Computed properties of TiVCo2As2 (P-4m2)

This crystal was derived from VCoSb (F-43m) by replacing 50% of the V by W in an ordered pattern, then replacing W by Ti, then replacing Sb by As.

Method
Structure relaxed by r2SCAN in our DFT code. Relaxed separately: PBEsol (our DFT code), the machine-learned potential PET-OMat-S and MS0 (VASP).

Computing times, on virtual CPUs of a shared AMD EPYC server
Method | k-points | One run
r2SCAN (our DFT code) | 9×9×6 | 1.9 min on 1 CPU
PBEsol (our DFT code) | 9×9×6 | 65 s on 1 CPU
r2SCAN+rVV10 (our DFT code) | 9×9×6 | 2 min on 2 CPUs
MS0 (VASP) | 9×9×6 | not given
PET-OMat-S | n/a | under 1 s on 1 CPU
PBEsol+DMFT (w2dynamics) | 10×10×8 | not given
One run is the wall time to compute the 6-atom cell from scratch, at fixed geometry with those k-points, plus any analysis of its bands, orbitals and charges, which differs between methods. DMFT's k-points and times are for primitive cells, which can have fewer atoms, and one run covers its bands and all the iterations of its loop.

r2SCAN tends to overstate a metal's moments. MS0 is the first meta-GGA “made simple”. The density of states is a broadened average over interpolated bands, and can be 20% or more from the value at the Fermi level itself. The spins were started parallel, and another order may lie lower.

Structure
The crystal is tetragonal (P-4m2). Its primitive cell in fractional coordinates:
a, b, c = 3.915, 3.915, 5.546 Å; α, β, γ = 90°, 90°, 90°
Ti 0 0 0
V 0.5 0.5 0.5
Co 0 0.5 0.7484
Co 0.5 0 0.2516
As 0 0 0.5
As 0.5 0.5 0

Stability
At 0 K, r2SCAN finds no imaginary vibration at the zone centre.

Properties
Property | r2SCAN | PBEsol | PET-OMat-S | MS0
Formation energy (eV/atom) | −0.625 | −0.640 | −0.605 | n/a
Spin moment per atom (μB) | 0.17 | 0.16 | n/a | 0.17
Volume per atom (Å³) | 14.16 | 13.89 | 14.41 | 14.08
Bulk modulus (GPa) | n/a | 183 | 146 | n/a
Density of states at E_F (states/eV per atom) | 0.41 | 0.72 | n/a | 0.21
Shear modulus (GPa) | n/a | 85 | 79 | n/a
Debye temperature from elasticity (K) | n/a | 473 | 455 | n/a
Highest phonon at Γ (cm⁻¹) | 305 | 304 | 292 | n/a

It has no band gap in r2SCAN, and the states at the Fermi level are mainly V d and Co d. The hybrid HSE06 in our DFT code has no result, as its electronic state failed the program's own checks. Dynamical mean-field theory (PBEsol+DMFT in w2dynamics; U = 4.9 eV and J = 0.64 eV on V d; a static U of 2 eV on As p) describes the paramagnet at 600 K. Such results depend on U and J, and some true Mott insulators stay metals. The paramagnet is a metal whose quasiparticles are damped, so its mass enhancement is rough. It has a mass enhancement of 1.6 and unscreened d moments of up to 0.9 μB.